Relaxed structures from a DFT study of Pd on W's site in WSe2 (P63/mmc)

They can include metastable forms and reference structures, such as a clean host or a free molecule. Learned potentials proposed many of the starting structures, and made any amorphous part.

A periodic cell (PdSe36W17, charge -2), relaxed in r2SCAN+rVV10:
54
Lattice="9.9001 0 0 4.95 8.5737 0 0 0 13.1509" pbc="T T T"
Se 1.848 0.9 1.546
Se 4.972 0.9 1.527
Se 8.092 0.927 1.558
Se 3.297 3.845 1.627
Se 6.6 3.866 1.607
Se 8.317 6.601 1.586
Se 11.521 6.599 1.584
Se 4.972 6.706 1.613
Se 9.895 3.665 1.785
Pd 9.911 1.26 3.117
W 6.741 7.608 3.237
W 13.102 7.599 3.242
W 3.454 1.935 3.256
W 6.461 1.969 3.255
W 4.955 4.794 3.272
W 8.21 4.789 3.328
W 11.571 4.797 3.328
W 9.922 7.584 3.276
Se 1.732 0.991 4.843
Se 8.209 1.02 4.826
Se 3.325 3.831 4.942
Se 4.971 6.742 4.888
Se 4.974 0.909 4.995
Se 6.571 3.848 4.961
Se 9.887 3.887 5.035
Se 8.275 6.684 4.973
Se 11.56 6.68 4.978
Se 3.303 1.916 8.175
Se 6.605 1.916 8.175
Se 9.903 1.913 8.171
Se 4.952 4.778 8.17
Se 8.254 4.769 8.167
Se 11.55 4.768 8.164
Se 6.602 7.63 8.175
Se 9.905 7.628 8.175
Se 13.203 7.631 8.173
W 1.657 0.966 9.84
W 4.958 0.966 9.839
W 8.259 0.965 9.841
W 3.304 3.828 9.838
W 6.607 3.827 9.839
W 9.907 3.823 9.836
W 4.956 6.682 9.84
W 8.257 6.673 9.837
W 11.559 6.672 9.838
Se 3.305 1.917 11.502
Se 6.604 1.916 11.503
Se 9.904 1.914 11.508
Se 4.951 4.774 11.506
Se 8.256 4.766 11.508
Se 11.548 4.766 11.508
Se 6.606 7.627 11.503
Se 9.904 7.624 11.499
Se 13.2 7.628 11.505

A periodic cell (PdSe36W17, charge -3, atomic moments summing to 0.8 μB), relaxed in r2SCAN+rVV10:
54
Lattice="9.9001 0 0 4.95 8.5737 0 0 0 13.1509" pbc="T T T"
Se 5.044 0.882 1.525
Se 9.949 3.886 1.52
Se 3.346 3.774 1.641
Se 6.632 3.808 1.599
Se 8.335 6.666 1.582
Se 11.614 6.684 1.554
Se 1.796 0.947 1.713
Se 8.266 0.979 1.728
Se 5.025 6.687 1.665
W 8.287 4.773 3.223
W 11.591 4.835 3.234
W 3.539 1.842 3.304
W 6.5 1.913 3.302
W 5.006 4.749 3.282
W 6.787 7.549 3.32
W 13.158 7.542 3.314
W 9.989 7.587 3.28
Pd 9.971 1.21 3.438
Se 9.966 3.664 4.762
Se 3.322 3.793 4.907
Se 6.667 3.829 4.937
Se 5.024 6.65 4.949
Se 1.906 0.856 5.013
Se 8.154 0.896 4.993
Se 8.378 6.577 4.968
Se 11.576 6.603 5
Se 5.039 0.865 5.067
Se 3.309 1.921 8.2
Se 6.604 1.917 8.201
Se 9.908 1.922 8.194
Se 4.955 4.775 8.191
Se 8.255 4.769 8.19
Se 11.549 4.77 8.189
Se 6.604 7.623 8.2
Se 9.907 7.627 8.202
Se 13.203 7.633 8.195
W 1.664 0.965 9.861
W 4.958 0.967 9.867
W 8.261 0.973 9.862
W 3.307 3.831 9.864
W 6.608 3.826 9.865
W 9.904 3.833 9.869
W 4.956 6.679 9.865
W 8.257 6.671 9.867
W 11.561 6.672 9.865
Se 3.305 1.919 11.533
Se 6.607 1.915 11.534
Se 9.909 1.917 11.53
Se 4.954 4.776 11.539
Se 8.251 4.771 11.543
Se 11.552 4.772 11.541
Se 6.603 7.631 11.531
Se 9.908 7.626 11.531
Se 13.205 7.637 11.53

A periodic cell (PdSe76W37, charge +2), relaxed in r2SCAN+rVV10:
114
Lattice="-11.5501 -8.5737 0 -13.2001 5.7158 0 -6.6001 0 -13.1509" pbc="T T T"
Se -16.495 -1.855 -11.555
Se -9.926 -1.92 -11.558
Se -16.474 3.795 -11.561
Se -16.438 -7.685 -11.509
Se -24.75 -4.771 -11.529
Se -21.46 -4.756 -11.538
Se -14.88 -4.776 -11.51
Se -18.163 -4.665 -11.504
Se -26.37 -1.926 -11.549
Se -23.109 -1.909 -11.528
Se -19.8 -1.863 -11.55
Se -13.204 -1.914 -11.528
Se -21.469 0.944 -11.528
Se -11.561 0.936 -11.548
Se -24.761 0.953 -11.53
Se -18.158 0.96 -11.524
Se -14.849 0.956 -11.526
Se -19.803 3.781 -11.548
Se -8.195 0.964 -11.411
W -14.791 -6.725 -9.865
Pd -17.976 -6.552 -9.863
W -26.4 -3.819 -9.864
W -23.1 -3.817 -9.863
W -13.212 -3.819 -9.864
W -19.879 -3.726 -9.862
W -16.513 -3.713 -9.861
W -24.755 -0.952 -9.863
W -21.457 -0.959 -9.863
W -14.85 -0.953 -9.863
W -11.55 -0.958 -9.865
W -8.274 -1.047 -9.87
W -18.145 -0.945 -9.862
W -23.113 1.91 -9.864
W -19.82 1.907 -9.864
W -16.5 1.92 -9.863
W -13.193 1.899 -9.864
W -9.968 1.919 -9.86
W -18.133 4.633 -9.864
Se -8.199 0.97 -8.321
Se -16.442 -7.684 -8.225
Se -21.461 -4.756 -8.186
Se -14.878 -4.778 -8.216
Se -11.56 -4.761 -8.197
Se -18.163 -4.662 -8.216
Se -26.37 -1.926 -8.178
Se -23.108 -1.908 -8.198
Se -19.801 -1.863 -8.176
Se -16.494 -1.854 -8.17
Se -13.203 -1.914 -8.2
Se -9.922 -1.916 -8.173
Se -21.469 0.945 -8.2
Se -11.565 0.935 -8.179
Se -18.158 0.962 -8.203
Se -14.848 0.956 -8.201
Se -19.806 3.784 -8.185
Se -16.474 3.795 -8.167
Se -13.2 3.802 -8.199
Se -18.147 -6.669 -4.951
Se -14.849 -6.671 -4.95
Se -11.549 -6.668 -4.95
Se -19.797 -3.81 -4.952
Se -16.5 -3.811 -4.952
Se -13.201 -3.812 -4.95
Se -14.85 -0.952 -4.951
Se -11.55 -0.952 -4.952
Se -8.249 -0.949 -4.953
Se -9.898 1.903 -4.956
Se -23.101 -3.81 -4.949
Se -9.9 -3.811 -4.95
Se -21.451 -0.951 -4.949
Se -18.15 -0.951 -4.95
Se -4.948 -0.952 -4.948
Se -19.802 1.906 -4.95
Se -16.501 1.906 -4.948
Se -13.201 1.908 -4.949
Se -14.85 4.763 -4.947
W -13.198 -7.621 -3.288
W -21.449 -4.764 -3.292
W -18.148 -4.765 -3.288
W -14.85 -4.765 -3.287
W -11.549 -4.764 -3.288
W -8.25 -4.763 -3.286
W -23.1 -1.904 -3.287
W -19.8 -1.905 -3.289
W -16.499 -1.906 -3.289
W -13.2 -1.905 -3.29
W -9.899 -1.904 -3.291
W -6.601 -1.905 -3.288
W -18.15 0.954 -3.287
W -14.851 0.952 -3.288
W -11.55 0.954 -3.29
W -8.249 0.955 -3.288
W -4.948 0.953 -3.285
W -16.5 3.812 -3.284
W -13.2 3.812 -3.285
Se -14.846 -6.671 -1.622
Se -11.549 -6.668 -1.625
Se -23.097 -3.811 -1.626
Se -19.8 -3.811 -1.629
Se -16.5 -3.811 -1.627
Se -13.199 -3.809 -1.626
Se -9.901 -3.809 -1.625
Se -6.601 -3.81 -1.624
Se -21.45 -0.955 -1.623
Se -18.149 -0.953 -1.627
Se -14.851 -0.954 -1.626
Se -11.549 -0.951 -1.629
Se -8.25 -0.951 -1.628
Se -4.951 -0.953 -1.624
Se -16.5 1.904 -1.624
Se -13.2 1.905 -1.626
Se -9.901 1.906 -1.628
Se -6.6 1.906 -1.625
Se -14.85 4.768 -1.621

A periodic cell (PdSe76W37, charge -1, atomic moments summing to 0.9 μB), relaxed in r2SCAN+rVV10:
114
Lattice="-11.5501 -8.5737 0 -13.2001 5.7158 0 -6.6001 0 -13.1509" pbc="T T T"
Se -21.479 -4.755 -11.558
Se -18.163 -4.626 -11.643
Se -26.362 -1.933 -11.552
Se -19.819 -1.854 -11.564
Se -16.501 -1.853 -11.573
Se -11.59 0.933 -11.552
Se -24.751 -4.768 -11.527
Se -14.852 -4.769 -11.54
Se -23.095 -1.887 -11.537
Se -13.215 -1.901 -11.534
Se -9.934 -1.915 -11.534
Se -24.758 0.952 -11.532
Se -21.456 0.98 -11.532
Se -18.169 0.981 -11.531
Se -14.858 0.96 -11.536
Se -16.48 3.796 -11.532
Se -19.811 3.858 -11.468
Se -16.44 -7.612 -11.438
Se -8.294 0.987 -11.421
W -14.72 -6.661 -9.85
W -26.39 -3.822 -9.856
W -23.096 -3.798 -9.878
W -19.839 -3.775 -9.941
W -16.507 -3.755 -9.938
W -13.212 -3.807 -9.876
W -24.748 -0.959 -9.87
W -11.573 -0.957 -9.859
W -21.448 -0.921 -9.874
W -18.155 -0.938 -9.89
W -14.868 -0.94 -9.876
W -23.118 1.903 -9.861
W -19.814 1.916 -9.853
W -16.502 1.901 -9.863
W -13.208 1.892 -9.866
W -10.032 1.943 -9.855
W -8.362 -0.975 -9.822
W -18.055 4.734 -9.82
Pd -18.138 -7.3 -9.703
Se -18.158 -4.861 -8.383
Se -11.571 -4.769 -8.206
Se -21.44 -4.726 -8.223
Se -14.887 -4.739 -8.234
Se -26.34 -1.928 -8.165
Se -23.088 -1.893 -8.211
Se -19.797 -1.911 -8.232
Se -16.521 -1.907 -8.221
Se -13.229 -1.91 -8.207
Se -9.966 -1.948 -8.167
Se -18.162 0.949 -8.205
Se -14.859 0.944 -8.201
Se -11.603 0.936 -8.166
Se -21.461 0.959 -8.194
Se -19.81 3.82 -8.192
Se -16.447 3.76 -8.165
Se -13.181 3.807 -8.205
Se -16.325 -7.69 -8.119
Se -8.41 0.907 -8.141
Se -18.148 -6.669 -4.961
Se -23.101 -3.808 -4.95
Se -19.799 -3.812 -4.96
Se -16.502 -3.813 -4.96
Se -13.2 -3.81 -4.953
Se -21.451 -0.953 -4.954
Se -18.151 -0.953 -4.957
Se -14.849 -0.952 -4.952
Se -8.251 -0.955 -4.954
Se -4.947 -0.955 -4.952
Se -19.801 1.905 -4.954
Se -9.902 1.907 -4.952
Se -14.846 -6.667 -4.95
Se -11.549 -6.665 -4.948
Se -9.902 -3.811 -4.949
Se -11.551 -0.953 -4.949
Se -16.499 1.906 -4.95
Se -13.201 1.909 -4.948
Se -14.848 4.764 -4.947
W -13.197 -7.619 -3.284
W -21.449 -4.76 -3.289
W -18.149 -4.763 -3.294
W -14.85 -4.76 -3.289
W -11.551 -4.76 -3.282
W -8.25 -4.763 -3.29
W -23.1 -1.904 -3.286
W -19.8 -1.906 -3.292
W -16.501 -1.907 -3.293
W -13.201 -1.907 -3.286
W -9.899 -1.906 -3.286
W -6.599 -1.906 -3.29
W -18.15 0.953 -3.29
W -14.849 0.953 -3.286
W -11.551 0.954 -3.286
W -8.248 0.953 -3.293
W -4.949 0.952 -3.291
W -16.498 3.811 -3.285
W -13.199 3.813 -3.282
Se -14.85 -6.667 -1.624
Se -11.548 -6.666 -1.618
Se -23.097 -3.808 -1.62
Se -19.797 -3.811 -1.628
Se -16.502 -3.81 -1.627
Se -13.202 -3.81 -1.618
Se -9.898 -3.811 -1.619
Se -6.6 -3.81 -1.625
Se -21.448 -0.953 -1.624
Se -18.15 -0.953 -1.628
Se -14.853 -0.954 -1.626
Se -11.55 -0.953 -1.622
Se -8.248 -0.951 -1.627
Se -4.95 -0.952 -1.625
Se -16.501 1.905 -1.623
Se -13.2 1.907 -1.62
Se -9.897 1.906 -1.627
Se -6.599 1.906 -1.629
Se -14.85 4.767 -1.617

A periodic cell (PdSe76W37, charge -2), relaxed in r2SCAN+rVV10:
114
Lattice="-11.5501 -8.5737 0 -13.2001 5.7158 0 -6.6001 0 -13.1509" pbc="T T T"
Se -18.151 -4.723 -11.556
Se -26.345 -1.919 -11.564
Se -11.599 0.942 -11.565
Se -16.391 -7.598 -11.486
Se -24.74 -4.761 -11.524
Se -21.459 -4.732 -11.536
Se -14.834 -4.739 -11.533
Se -23.081 -1.883 -11.529
Se -19.796 -1.884 -11.537
Se -16.505 -1.892 -11.544
Se -13.213 -1.893 -11.528
Se -9.94 -1.917 -11.545
Se -24.746 0.956 -11.526
Se -21.443 0.978 -11.53
Se -18.158 0.974 -11.527
Se -14.859 0.957 -11.533
Se -8.345 0.981 -11.481
Se -16.462 3.798 -11.542
Se -19.803 3.863 -11.49
W -14.69 -6.628 -9.861
W -26.382 -3.807 -9.863
W -23.09 -3.79 -9.868
W -19.839 -3.781 -9.882
W -16.46 -3.777 -9.883
W -13.197 -3.796 -9.867
W -24.739 -0.96 -9.866
W -8.365 -0.957 -9.854
W -21.433 -0.92 -9.867
W -18.147 -0.94 -9.871
W -14.871 -0.938 -9.868
W -11.567 -0.944 -9.863
W -23.104 1.913 -9.863
W -19.802 1.926 -9.861
W -16.495 1.911 -9.865
W -13.206 1.892 -9.865
W -10.052 1.95 -9.861
W -18.042 4.759 -9.854
Pd -18.147 -7.314 -9.823
Se -16.363 -7.62 -8.198
Se -18.147 -4.778 -8.24
Se -11.549 -4.761 -8.204
Se -21.45 -4.725 -8.204
Se -14.844 -4.731 -8.208
Se -26.339 -1.918 -8.162
Se -23.079 -1.885 -8.204
Se -19.79 -1.898 -8.208
Se -16.509 -1.904 -8.201
Se -13.217 -1.895 -8.205
Se -9.948 -1.924 -8.177
Se -11.604 0.943 -8.161
Se -21.444 0.973 -8.197
Se -18.156 0.966 -8.205
Se -14.859 0.953 -8.199
Se -8.376 0.962 -8.206
Se -16.454 3.789 -8.179
Se -13.185 3.812 -8.206
Se -19.803 3.854 -8.222
Se -18.15 -6.669 -4.962
Se -14.847 -6.667 -4.952
Se -23.101 -3.808 -4.951
Se -19.799 -3.812 -4.964
Se -16.501 -3.813 -4.964
Se -13.198 -3.811 -4.952
Se -21.452 -0.953 -4.953
Se -18.151 -0.953 -4.959
Se -14.847 -0.954 -4.952
Se -8.253 -0.954 -4.955
Se -4.948 -0.952 -4.956
Se -19.802 1.906 -4.954
Se -16.499 1.905 -4.952
Se -9.901 1.905 -4.954
Se -11.549 -6.665 -4.947
Se -9.903 -3.811 -4.948
Se -11.551 -0.955 -4.948
Se -13.2 1.907 -4.95
Se -14.848 4.765 -4.949
W -13.198 -7.62 -3.285
W -21.448 -4.761 -3.29
W -18.149 -4.761 -3.297
W -14.85 -4.759 -3.289
W -11.551 -4.761 -3.28
W -8.251 -4.763 -3.288
W -23.1 -1.904 -3.285
W -19.799 -1.907 -3.293
W -16.501 -1.909 -3.294
W -13.2 -1.91 -3.283
W -9.899 -1.907 -3.284
W -6.599 -1.904 -3.291
W -18.15 0.953 -3.291
W -14.849 0.953 -3.287
W -11.551 0.953 -3.287
W -8.249 0.952 -3.293
W -4.95 0.953 -3.292
W -16.499 3.812 -3.288
W -13.2 3.812 -3.284
Se -14.852 -6.666 -1.624
Se -11.549 -6.667 -1.615
Se -23.097 -3.81 -1.62
Se -19.797 -3.811 -1.629
Se -16.502 -3.81 -1.626
Se -13.2 -3.813 -1.613
Se -9.9 -3.812 -1.613
Se -6.6 -3.81 -1.625
Se -21.447 -0.953 -1.623
Se -18.149 -0.954 -1.629
Se -14.853 -0.955 -1.625
Se -11.55 -0.953 -1.619
Se -8.248 -0.952 -1.624
Se -4.95 -0.951 -1.626
Se -16.5 1.905 -1.625
Se -13.199 1.906 -1.62
Se -9.898 1.906 -1.627
Se -6.6 1.908 -1.63
Se -14.851 4.765 -1.619

A periodic cell (PdSe76W37), relaxed in r2SCAN+rVV10:
114
Lattice="-11.5501 -8.5737 0 -13.2001 5.7158 0 -6.6001 0 -13.1509" pbc="T T T"
Se -16.366 -7.717 -11.661
Se -26.332 -1.933 -11.574
Se -19.807 3.785 -11.567
Se -16.45 3.759 -11.575
Se -24.716 -4.779 -11.542
Se -21.415 -4.782 -11.472
Se -14.863 -4.766 -11.549
Se -18.136 -4.695 -11.451
Se -23.08 -1.922 -11.536
Se -19.807 -1.867 -11.536
Se -16.503 -1.869 -11.542
Se -13.201 -1.921 -11.533
Se -9.927 -1.914 -11.547
Se -24.743 0.939 -11.548
Se -14.834 0.939 -11.541
Se -11.564 0.936 -11.541
Se -21.457 0.956 -11.537
Se -18.14 0.952 -11.543
Se -8.235 0.922 -11.426
W -14.813 -6.72 -9.953
W -18.121 4.715 -9.953
W -26.376 -3.828 -9.897
W -23.096 -3.813 -9.856
W -13.199 -3.84 -9.882
W -16.446 -3.73 -9.854
W -8.26 -1.064 -9.862
W -24.727 -0.964 -9.879
W -14.848 -0.955 -9.868
W -11.563 -0.957 -9.862
W -21.458 -0.937 -9.864
W -18.155 -0.932 -9.861
W -23.113 1.908 -9.875
W -19.79 1.906 -9.883
W -16.48 1.89 -9.88
W -13.2 1.897 -9.868
W -19.787 -3.698 -9.818
W -9.971 1.836 -9.824
Pd -18.662 -6.329 -9.691
Se -16.598 -7.582 -8.423
Se -21.454 -4.764 -8.19
Se -14.856 -4.813 -8.238
Se -11.551 -4.781 -8.21
Se -26.397 -1.921 -8.235
Se -23.1 -1.906 -8.197
Se -16.492 -1.856 -8.179
Se -13.208 -1.938 -8.208
Se -9.928 -1.931 -8.184
Se -19.82 -1.816 -8.165
Se -11.614 0.924 -8.166
Se -21.453 0.973 -8.21
Se -18.141 0.973 -8.205
Se -14.848 0.95 -8.202
Se -19.764 3.807 -8.227
Se -16.493 3.812 -8.236
Se -13.202 3.806 -8.205
Se -18.145 -4.552 -8.101
Se -8.372 0.858 -8.134
Se -18.148 -6.668 -4.96
Se -14.85 -6.67 -4.959
Se -11.548 -6.669 -4.954
Se -23.1 -3.809 -4.955
Se -19.803 -3.807 -4.953
Se -16.495 -3.81 -4.952
Se -13.2 -3.814 -4.954
Se -9.9 -3.812 -4.954
Se -21.451 -0.952 -4.953
Se -18.148 -0.952 -4.954
Se -14.848 -0.954 -4.954
Se -11.55 -0.955 -4.954
Se -8.249 -0.956 -4.955
Se -4.949 -0.949 -4.961
Se -19.799 1.905 -4.956
Se -16.5 1.907 -4.957
Se -13.201 1.906 -4.956
Se -9.902 1.906 -4.956
Se -14.85 4.765 -4.958
W -13.2 -7.62 -3.292
W -21.452 -4.763 -3.291
W -18.149 -4.763 -3.293
W -14.848 -4.767 -3.289
W -11.55 -4.765 -3.289
W -8.249 -4.763 -3.291
W -23.098 -1.906 -3.287
W -19.8 -1.903 -3.289
W -16.498 -1.905 -3.289
W -13.2 -1.907 -3.29
W -9.899 -1.907 -3.291
W -6.597 -1.905 -3.293
W -18.148 0.954 -3.292
W -14.85 0.953 -3.292
W -11.55 0.952 -3.292
W -8.249 0.953 -3.295
W -4.949 0.954 -3.293
W -16.5 3.813 -3.294
W -13.2 3.812 -3.293
Se -14.849 -6.671 -1.625
Se -11.549 -6.67 -1.624
Se -23.1 -3.813 -1.625
Se -19.8 -3.811 -1.628
Se -16.499 -3.812 -1.626
Se -13.199 -3.812 -1.624
Se -9.9 -3.811 -1.625
Se -6.598 -3.81 -1.628
Se -21.448 -0.952 -1.623
Se -18.148 -0.951 -1.627
Se -14.849 -0.951 -1.627
Se -11.549 -0.953 -1.628
Se -8.248 -0.952 -1.63
Se -4.949 -0.951 -1.629
Se -16.499 1.908 -1.629
Se -13.2 1.906 -1.629
Se -9.899 1.903 -1.63
Se -6.6 1.906 -1.631
Se -14.85 4.765 -1.628

A periodic cell (PdSe76W37, charge -3, atomic moments summing to 0.9 μB), relaxed in r2SCAN+rVV10:
114
Lattice="-11.5501 -8.5737 0 -13.2001 5.7158 0 -6.6001 0 -13.1509" pbc="T T T"
Se -26.346 -1.927 -11.573
Se -16.512 -1.858 -11.557
Se -11.605 0.935 -11.57
Se -16.457 3.799 -11.554
Se -16.396 -7.612 -11.495
Se -24.734 -4.762 -11.525
Se -14.875 -4.751 -11.511
Se -21.442 -4.741 -11.522
Se -18.159 -4.687 -11.539
Se -23.086 -1.887 -11.528
Se -19.805 -1.857 -11.543
Se -13.228 -1.901 -11.531
Se -9.957 -1.921 -11.548
Se -24.767 0.951 -11.527
Se -21.461 0.984 -11.532
Se -18.163 0.986 -11.529
Se -14.859 0.964 -11.532
Se -8.355 0.967 -11.494
Se -19.81 3.852 -11.496
W -14.693 -6.667 -9.863
W -26.382 -3.806 -9.865
W -23.086 -3.794 -9.868
W -13.217 -3.801 -9.867
W -19.828 -3.737 -9.877
W -16.495 -3.717 -9.878
W -24.75 -0.968 -9.866
W -8.369 -0.99 -9.858
W -21.443 -0.91 -9.867
W -18.15 -0.921 -9.87
W -14.88 -0.932 -9.869
W -11.583 -0.946 -9.865
W -23.127 1.914 -9.865
W -19.813 1.93 -9.864
W -16.494 1.923 -9.866
W -13.203 1.892 -9.866
W -10.059 1.923 -9.863
W -18.043 4.719 -9.859
Pd -18.156 -7.359 -9.838
Se -16.376 -7.628 -8.204
Se -11.57 -4.765 -8.205
Se -21.437 -4.735 -8.216
Se -18.154 -4.725 -8.244
Se -14.881 -4.744 -8.229
Se -26.343 -1.927 -8.156
Se -23.084 -1.888 -8.206
Se -19.8 -1.866 -8.199
Se -16.516 -1.867 -8.186
Se -13.231 -1.902 -8.204
Se -9.964 -1.926 -8.178
Se -11.61 0.936 -8.159
Se -21.461 0.981 -8.199
Se -18.161 0.981 -8.205
Se -14.86 0.961 -8.202
Se -8.379 0.953 -8.207
Se -19.809 3.845 -8.225
Se -16.451 3.792 -8.173
Se -13.182 3.811 -8.207
Se -18.148 -6.668 -4.965
Se -14.847 -6.667 -4.954
Se -23.101 -3.808 -4.953
Se -19.799 -3.811 -4.967
Se -16.5 -3.813 -4.967
Se -13.198 -3.811 -4.954
Se -21.452 -0.952 -4.953
Se -18.151 -0.952 -4.958
Se -14.847 -0.953 -4.952
Se -11.551 -0.956 -4.951
Se -8.252 -0.955 -4.957
Se -4.948 -0.952 -4.959
Se -19.803 1.905 -4.955
Se -16.499 1.906 -4.953
Se -13.2 1.908 -4.952
Se -9.9 1.906 -4.958
Se -14.848 4.765 -4.951
Se -11.549 -6.665 -4.948
Se -9.903 -3.812 -4.948
W -13.199 -7.62 -3.285
W -21.448 -4.761 -3.291
W -18.149 -4.759 -3.299
W -14.85 -4.76 -3.289
W -11.551 -4.76 -3.28
W -8.251 -4.763 -3.287
W -23.099 -1.904 -3.284
W -19.8 -1.907 -3.292
W -16.501 -1.91 -3.295
W -13.199 -1.91 -3.284
W -9.899 -1.907 -3.284
W -6.599 -1.904 -3.291
W -18.151 0.954 -3.29
W -14.848 0.955 -3.287
W -11.55 0.953 -3.29
W -8.248 0.952 -3.295
W -4.95 0.953 -3.293
W -16.5 3.812 -3.289
W -13.199 3.811 -3.285
Se -14.852 -6.667 -1.624
Se -11.549 -6.667 -1.613
Se -23.097 -3.81 -1.62
Se -19.797 -3.812 -1.628
Se -16.502 -3.81 -1.625
Se -13.2 -3.812 -1.612
Se -9.902 -3.811 -1.612
Se -6.601 -3.809 -1.623
Se -21.447 -0.954 -1.62
Se -18.148 -0.954 -1.629
Se -14.853 -0.954 -1.625
Se -11.55 -0.952 -1.62
Se -8.247 -0.951 -1.625
Se -4.95 -0.951 -1.624
Se -16.5 1.905 -1.624
Se -13.198 1.905 -1.619
Se -9.897 1.905 -1.629
Se -6.6 1.909 -1.631
Se -14.851 4.765 -1.619

A periodic cell (PdSe76W37, charge -1, atomic moments summing to 0.8 μB), relaxed in r2SCAN+rVV10:
114
Lattice="-11.5501 -8.5737 0 -13.2001 5.7158 0 -6.6001 0 -13.1509" pbc="T T T"
Se -21.479 -4.755 -11.558
Se -18.163 -4.626 -11.643
Se -26.362 -1.933 -11.552
Se -19.819 -1.854 -11.564
Se -16.501 -1.853 -11.573
Se -11.59 0.933 -11.552
Se -24.751 -4.768 -11.527
Se -14.852 -4.769 -11.54
Se -23.095 -1.887 -11.537
Se -13.215 -1.901 -11.534
Se -9.934 -1.915 -11.534
Se -24.758 0.952 -11.532
Se -21.456 0.98 -11.532
Se -18.169 0.981 -11.531
Se -14.858 0.96 -11.536
Se -16.48 3.796 -11.532
Se -19.811 3.858 -11.468
Se -16.44 -7.612 -11.438
Se -8.294 0.987 -11.421
W -14.72 -6.661 -9.85
W -26.39 -3.822 -9.856
W -23.096 -3.798 -9.878
W -19.839 -3.775 -9.941
W -16.507 -3.755 -9.938
W -13.212 -3.807 -9.876
W -24.748 -0.959 -9.87
W -11.573 -0.957 -9.859
W -21.448 -0.921 -9.874
W -18.155 -0.938 -9.89
W -14.868 -0.94 -9.876
W -23.118 1.903 -9.861
W -19.814 1.916 -9.853
W -16.502 1.901 -9.863
W -13.208 1.892 -9.866
W -10.032 1.943 -9.855
W -8.362 -0.975 -9.822
W -18.055 4.734 -9.82
Pd -18.138 -7.3 -9.703
Se -18.158 -4.861 -8.383
Se -11.571 -4.769 -8.206
Se -21.44 -4.726 -8.223
Se -14.887 -4.739 -8.234
Se -26.34 -1.928 -8.165
Se -23.088 -1.893 -8.211
Se -19.797 -1.911 -8.232
Se -16.521 -1.907 -8.221
Se -13.229 -1.91 -8.207
Se -9.966 -1.948 -8.167
Se -18.162 0.949 -8.205
Se -14.859 0.944 -8.201
Se -11.603 0.936 -8.166
Se -21.461 0.959 -8.194
Se -19.81 3.82 -8.192
Se -16.447 3.76 -8.165
Se -13.181 3.807 -8.205
Se -16.325 -7.69 -8.119
Se -8.41 0.907 -8.141
Se -18.148 -6.669 -4.961
Se -23.101 -3.808 -4.95
Se -19.799 -3.812 -4.96
Se -16.502 -3.813 -4.96
Se -13.2 -3.81 -4.953
Se -21.451 -0.953 -4.954
Se -18.151 -0.953 -4.957
Se -14.849 -0.952 -4.952
Se -8.251 -0.955 -4.954
Se -4.947 -0.955 -4.952
Se -19.801 1.905 -4.954
Se -9.902 1.907 -4.952
Se -14.846 -6.667 -4.95
Se -11.549 -6.665 -4.948
Se -9.902 -3.811 -4.949
Se -11.551 -0.953 -4.949
Se -16.499 1.906 -4.95
Se -13.201 1.909 -4.948
Se -14.848 4.764 -4.947
W -13.197 -7.619 -3.284
W -21.449 -4.76 -3.289
W -18.149 -4.763 -3.294
W -14.85 -4.76 -3.289
W -11.551 -4.76 -3.282
W -8.25 -4.763 -3.29
W -23.1 -1.904 -3.286
W -19.8 -1.906 -3.292
W -16.501 -1.907 -3.293
W -13.201 -1.907 -3.286
W -9.899 -1.906 -3.286
W -6.599 -1.906 -3.29
W -18.15 0.953 -3.29
W -14.849 0.953 -3.286
W -11.551 0.954 -3.286
W -8.248 0.953 -3.293
W -4.949 0.952 -3.291
W -16.498 3.811 -3.285
W -13.199 3.813 -3.282
Se -14.85 -6.667 -1.624
Se -11.548 -6.666 -1.618
Se -23.097 -3.808 -1.62
Se -19.797 -3.811 -1.628
Se -16.502 -3.81 -1.627
Se -13.202 -3.81 -1.618
Se -9.898 -3.811 -1.619
Se -6.6 -3.81 -1.625
Se -21.448 -0.953 -1.624
Se -18.15 -0.953 -1.628
Se -14.853 -0.954 -1.626
Se -11.55 -0.953 -1.622
Se -8.248 -0.951 -1.627
Se -4.95 -0.952 -1.625
Se -16.501 1.905 -1.623
Se -13.2 1.907 -1.62
Se -9.897 1.906 -1.627
Se -6.599 1.906 -1.629
Se -14.85 4.767 -1.617
